Crystal record: SrCaMg5Ag (Pm)

SrCaMg5Ag was built from SrCaAg6 (Pmm2) by replacing 83.3% of the Ag by Mg in an ordered pattern.

Method
Structure relaxed by r2SCAN in the program VASP. Also run on that structure: the hybrid HSE06 (VASP). Relaxed separately: PBEsol (VASP) and the machine-learned potential PET-OMat-S.

Computing times, on virtual CPUs of a shared Intel Xeon server
Method | k-points | One run
r2SCAN (VASP) | 8×6×7 | not given
r2SCAN (GPAW) | 8×6×7 | 6.1 min on 8 CPUs
PBEsol (VASP) | 8×6×7 | not given
MS1 (VASP) | 8×6×7 | not given
LAK (VASP) | 8×6×7 | not given
HSE06 (VASP) | 6×6×6 | not given
PET-OMat-S | n/a | under 1 s on 1 CPU
One run is the wall time to compute the 8-atom cell from scratch, at fixed geometry with those k-points, plus any analysis of its bands, orbitals and charges, which differs between methods. HSE06 (VASP) takes its exact exchange from every second k-point along each axis.

HSE06 tends to make a metal's bands too wide and its moments too large, so a GGA is often nearer to measurement. The density of states is a broadened average over interpolated bands, and can be 20% or more from the value at the Fermi level itself.

Properties
Method | Formation energy (eV/atom) | Volume per atom (Å³) | Bulk modulus (GPa) | Density of states within 0.4 eV of E_F (states/eV per atom)
r2SCAN | −0.078 | 26.98 | n/a | 0.50
HSE06 | n/a | n/a | n/a | 0.41
PBEsol | −0.090 | 26.28 | n/a | 0.55
PET-OMat-S | −0.093 | 27.16 | 27 | n/a

It has no band gap in r2SCAN. It has none in HSE06 either.

Stability
At 0 K, PET-OMat-S finds a vibration that is very soft or unstable.

Structure
{"space_group": "Pm (No. 6)", "abc_angstrom": [5.854, 5.136, 7.221], "angles": [90, 96.31, 90], "sites": [["Ca", "1b", 0.7201, 0.5, 0.5417], ["Sr", "1a", 0.0244, 0, 0.9705], ["Mg", "1a", 0.0647, 0, 0.4811], ["Mg", "1b", 0.5651, 0.5, 0.0176], ["Mg", "1a", 0.4888, 0, 0.7404], ["Mg", "1a", 0.5427, 0, 0.2666], ["Ag", "1b", 0.2407, 0.5, 0.6909], ["Mg", "1b", 0.1881, 0.5, 0.2912]]}